Relaxed structures: Ba4PbSn5O15

Biaxial strain was applied to Ba4PbSn5O15 in the (001) plane. Positive strain is tensile. The atoms and the rest of the lattice relaxed, so that the only stress is the imposed one.

Ba4PbSn5O15 (P4/mmm), relaxed in PBE (VASP):
{"group": "P4/mmm", "cell": {"a": 4.177, "c": 20.871}, "sites": [["Ba", "2g", 0, 0, 0.1982], ["Ba", "2g", 0, 0, 0.3995], ["O", "1c", 0.5, 0.5, 0], ["O", "2e", 0, 0.5, 0.5], ["O", "2h", 0.5, 0.5, 0.1986], ["O", "2h", 0.5, 0.5, 0.3995], ["O", "4i", 0, 0.5, 0.098], ["O", "4i", 0, 0.5, 0.2989], ["Pb", "1a", 0, 0, 0], ["Sn", "1d", 0.5, 0.5, 0.5], ["Sn", "2h", 0.5, 0.5, 0.0982], ["Sn", "2h", 0.5, 0.5, 0.299]]}

Ba4PbSn5O15 (P4/mmm), -2% biaxial strain in the (001) plane, relaxed in PBE (VASP):
{"group": "P4/mmm", "cell": {"a": 4.093, "c": 21.149}, "sites": [["Ba", "2g", 0, 0, 0.1983], ["Ba", "2g", 0, 0, 0.3995], ["O", "1c", 0.5, 0.5, 0], ["O", "2e", 0, 0.5, 0.5], ["O", "2h", 0.5, 0.5, 0.1986], ["O", "2h", 0.5, 0.5, 0.3995], ["O", "4i", 0, 0.5, 0.0981], ["O", "4i", 0, 0.5, 0.299], ["Pb", "1a", 0, 0, 0], ["Sn", "1d", 0.5, 0.5, 0.5], ["Sn", "2h", 0.5, 0.5, 0.0981], ["Sn", "2h", 0.5, 0.5, 0.299]]}

Ba4PbSn5O15 (P4/mmm), -1% biaxial strain in the (001) plane, relaxed in PBE (VASP):
{"group": "P4/mmm", "cell": {"a": 4.135, "c": 21.006}, "sites": [["Ba", "2g", 0, 0, 0.1983], ["Ba", "2g", 0, 0, 0.3995], ["O", "1c", 0.5, 0.5, 0], ["O", "2e", 0, 0.5, 0.5], ["O", "2h", 0.5, 0.5, 0.1986], ["O", "2h", 0.5, 0.5, 0.3995], ["O", "4i", 0, 0.5, 0.0981], ["O", "4i", 0, 0.5, 0.299], ["Pb", "1a", 0, 0, 0], ["Sn", "1d", 0.5, 0.5, 0.5], ["Sn", "2h", 0.5, 0.5, 0.0982], ["Sn", "2h", 0.5, 0.5, 0.299]]}

Ba4PbSn5O15 (P4/mmm), +1% biaxial strain in the (001) plane, relaxed in PBE (VASP):
{"group": "P4/mmm", "cell": {"a": 4.219, "c": 20.746}, "sites": [["Ba", "2g", 0, 0, 0.1982], ["Ba", "2g", 0, 0, 0.3995], ["O", "1c", 0.5, 0.5, 0], ["O", "2e", 0, 0.5, 0.5], ["O", "2h", 0.5, 0.5, 0.1985], ["O", "2h", 0.5, 0.5, 0.3995], ["O", "4i", 0, 0.5, 0.098], ["O", "4i", 0, 0.5, 0.2989], ["Pb", "1a", 0, 0, 0], ["Sn", "1d", 0.5, 0.5, 0.5], ["Sn", "2h", 0.5, 0.5, 0.0982], ["Sn", "2h", 0.5, 0.5, 0.299]]}

Ba4PbSn5O15 (P4/mmm), +2% biaxial strain in the (001) plane, relaxed in PBE (VASP):
{"group": "P4/mmm", "cell": {"a": 4.261, "c": 20.629}, "sites": [["Ba", "2g", 0, 0, 0.1981], ["Ba", "2g", 0, 0, 0.3995], ["O", "1c", 0.5, 0.5, 0], ["O", "2e", 0, 0.5, 0.5], ["O", "2h", 0.5, 0.5, 0.1985], ["O", "2h", 0.5, 0.5, 0.3995], ["O", "4i", 0, 0.5, 0.098], ["O", "4i", 0, 0.5, 0.2989], ["Pb", "1a", 0, 0, 0], ["Sn", "1d", 0.5, 0.5, 0.5], ["Sn", "2h", 0.5, 0.5, 0.0982], ["Sn", "2h", 0.5, 0.5, 0.299]]}

Ba4PbSn5O15 (P4/mmm), +2% biaxial strain in the (001) plane, other dimensions held, relaxed in PBE (VASP):
{"group": "P4/mmm", "cell": {"a": 4.261, "c": 20.871}, "sites": [["Ba", "2g", 0, 0, 0.1981], ["Ba", "2g", 0, 0, 0.3994], ["O", "1c", 0.5, 0.5, 0], ["O", "2e", 0, 0.5, 0.5], ["O", "2h", 0.5, 0.5, 0.1985], ["O", "2h", 0.5, 0.5, 0.3995], ["O", "4i", 0, 0.5, 0.0979], ["O", "4i", 0, 0.5, 0.2989], ["Pb", "1a", 0, 0, 0], ["Sn", "1d", 0.5, 0.5, 0.5], ["Sn", "2h", 0.5, 0.5, 0.0981], ["Sn", "2h", 0.5, 0.5, 0.299]]}
